Crystal record: NbPt6Sn (P4/mmm)

NbPt6Sn was built from TaPt6Sn (P4/mmm) by replacing Ta by Nb.

Method
r2SCAN: meta-GGA DFT (our DFT code), gave the structure
HSE06: hybrid DFT (our DFT code), relaxed for itself
PBEsol: plane-wave DFT (our DFT code), relaxed for itself
MACE-MPA-0: machine-learned potential, relaxed for itself

Computing times, on virtual CPUs of a shared AMD EPYC server
Method | k-points | One run
r2SCAN (our DFT code) | 10×10×5 | 64 s on 1 CPU
r2SCAN (VASP) | 10×10×5 | not given
PBEsol (our DFT code) | 10×10×5 | 28 s on 1 CPU
SCAN+rVV10 (VASP) | 10×10×5 | not given
rSCAN (VASP) | 10×10×5 | not given
HSE06 (our DFT code) | 8×8×4 | 52 s on 6 CPUs
MACE-MPA-0 | n/a | under 1 s on 1 CPU
One run is the wall time to compute the 8-atom cell from scratch, at fixed geometry with those k-points, plus any analysis of its bands, orbitals and charges, which differs between methods.

HSE06 tends to make a metal's bands too wide and its moments too large, so a GGA is often nearer to measurement. The density of states is a broadened average over interpolated bands, and can be 20% or more from the value at the Fermi level itself.

Structure
The crystal is tetragonal (P4/mmm). Its primitive cell in POSCAR format:
NbPt6Sn
1.0
3.9921 0 0
0 3.9921 0
0 0 8.0522
Sn Nb Pt
1 1 6
Direct
0 0 0.5
0 0 0
0.5 0.5 0
0.5 0.5 0.5
0 0.5 0.2383
0 0.5 0.7617
0.5 0 0.2383
0.5 0 0.7617

Properties
Formation energy (eV/atom): r2SCAN gives −0.524, HSE06 gives −0.646, PBEsol gives −0.516, MACE-MPA-0 gives −0.511
Volume per atom (Å³): r2SCAN gives 16.04, HSE06 gives 15.88, PBEsol gives 15.79, MACE-MPA-0 gives 16.39
Bulk modulus (GPa): PBEsol gives 244, MACE-MPA-0 gives 211
Density of states at E_F (states/eV per atom): r2SCAN gives 0.60, HSE06 gives 0.45, PBEsol gives 0.66
Shear modulus (GPa): PBEsol gives 77, MACE-MPA-0 gives 60
Debye temperature from elasticity (K): PBEsol gives 275, MACE-MPA-0 gives 246
Highest phonon at Γ (cm⁻¹): HSE06 gives 210, PBEsol gives 211, MACE-MPA-0 gives 199

It has no band gap in r2SCAN, and the states at the Fermi level are mainly Pt d and Nb d. It has none in HSE06 either.

Stability
At 0 K, PBEsol finds no imaginary vibration at the zone centre.